Relaxed structures: BaZrP2O8

In BaZrP2O8, every Zr atom was replaced by Ti or Hf. Each began in the structure of BaZrP2O8, and the atoms and the lattice relaxed within its symmetry.

BaTiP2O8 (P-3m1), relaxed in PBEsol:
{"group": "P-3m1", "cell": {"a": 5.156, "c": 7.284}, "sites": [["Ba", "1a", 0, 0, 0], ["O", "2d", "1/3", "2/3", 0.0572], ["O", "6i", 0.1707, 0.3414, 0.3386], ["P", "2d", "1/3", "2/3", 0.2651], ["Ti", "1b", 0, 0, 0.5]]}

BaTiP2O8 (P-3m1), relaxed in r2SCAN+D3(BJ)-ATM:
{"group": "P-3m1", "cell": {"a": 5.146, "c": 7.309}, "sites": [["Ba", "1a", 0, 0, 0], ["O", "2d", "1/3", "2/3", 0.0604], ["O", "6i", 0.1713, 0.3426, 0.3394], ["P", "2d", "1/3", "2/3", 0.2665], ["Ti", "1b", 0, 0, 0.5]]}

BaHfP2O8 (P-3m1), relaxed in HSE06:
{"group": "P-3m1", "cell": {"a": 5.262, "c": 7.602}, "sites": [["Ba", "1a", 0, 0, 0], ["Hf", "1b", 0, 0, 0.5], ["O", "2d", "1/3", "2/3", 0.0617], ["O", "6i", 0.1753, 0.3506, 0.3309], ["P", "2d", "1/3", "2/3", 0.2593]]}

BaHfP2O8 (P-3m1), relaxed in PBEsol:
{"group": "P-3m1", "cell": {"a": 5.261, "c": 7.449}, "sites": [["Ba", "1a", 0, 0, 0], ["Hf", "1b", 0, 0, 0.5], ["O", "2d", "1/3", "2/3", 0.05], ["O", "6i", 0.1744, 0.3489, 0.3274], ["P", "2d", "1/3", "2/3", 0.2528]]}

BaHfP2O8 (P-3m1), relaxed in r2SCAN+D3(BJ)-ATM:
{"group": "P-3m1", "cell": {"a": 5.254, "c": 7.468}, "sites": [["Ba", "1a", 0, 0, 0], ["Hf", "1b", 0, 0, 0.5], ["O", "2d", "1/3", "2/3", 0.0528], ["O", "6i", 0.1751, 0.3503, 0.3281], ["P", "2d", "1/3", "2/3", 0.2542]]}
